Relaxed structures: TaMo

In TaMo, every Mo atom was replaced by Nb or W. Each began in the structure of TaMo, and the atoms and the lattice relaxed within its symmetry.

TaNb (Cmmm), held on the lattice of TaMo, relaxed in PBE:
{"group": "Cmmm", "cell": {"a": 3.233, "b": 4.674, "c": 4.472}, "sites": [["Nb", "2a", 0, 0, 0], ["Ta", "2c", 0, 0.5, 0.5]]}
